Relaxed structures: Co8GeSi7

In Co8GeSi7, every Co atom was replaced by Ni, Ru or Ir. Each began in the structure of Co8GeSi7, and the atoms and the lattice relaxed within its symmetry.

Ni8GeSi7 (R3), relaxed in PBEsol (VASP):
{"group": "R3", "cell": {"a": 6.346, "c": 15.625}, "sites": [["Ge", "3a", 0, 0, 0.4227], ["Ni", "3a", 0, 0, 0.0748], ["Ni", "3a", 0, 0, 0.5764], ["Ni", "9b", 0.0925, 0.395, 0.9731], ["Ni", "9b", 0.1024, 0.4095, 0.4759], ["Si", "3a", 0, 0, 0.9238], ["Si", "9b", 0.0386, 0.7715, 0.1931], ["Si", "9b", 0.039, 0.7693, 0.692]]}

Ru8GeSi7 (R3), relaxed in PBEsol (VASP):
{"group": "R3", "cell": {"a": 6.645, "c": 16.379}, "sites": [["Ge", "3a", 0, 0, 0.5802], ["Ru", "3a", 0, 0, 0.4328], ["Ru", "3a", 0, 0, 0.9348], ["Ru", "9b", 0.0054, 0.2516, 0.1883], ["Ru", "9b", 0.0089, 0.2564, 0.6896], ["Si", "3a", 0, 0, 0.0807], ["Si", "9b", 0.1092, 0.716, 0.4725], ["Si", "9b", 0.1096, 0.7162, 0.9735]]}

Ir8GeSi7 (R3), relaxed in PBEsol (VASP):
{"group": "R3", "cell": {"a": 6.703, "c": 16.497}, "sites": [["Ge", "3a", 0, 0, 0.4199], ["Ir", "3a", 0, 0, 0.0849], ["Ir", "3a", 0, 0, 0.5846], ["Ir", "9b", 0.1101, 0.3844, 0.9709], ["Ir", "9b", 0.1119, 0.3941, 0.4723], ["Si", "3a", 0, 0, 0.9198], ["Si", "9b", 0.0472, 0.7735, 0.194], ["Si", "9b", 0.0477, 0.7748, 0.6931]]}

Ru8GeSi7 (R3), held on the lattice of Co8GeSi7, relaxed in PBEsol (VASP):
{"group": "R3", "cell": {"a": 6.229, "c": 15.312}, "sites": [["Ge", "3a", 0, 0, 0.5781], ["Ru", "3a", 0, 0, 0.4274], ["Ru", "3a", 0, 0, 0.9287], ["Ru", "9b", 0.0207, 0.2587, 0.1902], ["Ru", "9b", 0.0245, 0.2639, 0.6914], ["Si", "3a", 0, 0, 0.0781], ["Si", "9b", 0.1056, 0.7094, 0.4735], ["Si", "9b", 0.1059, 0.7094, 0.9742]]}
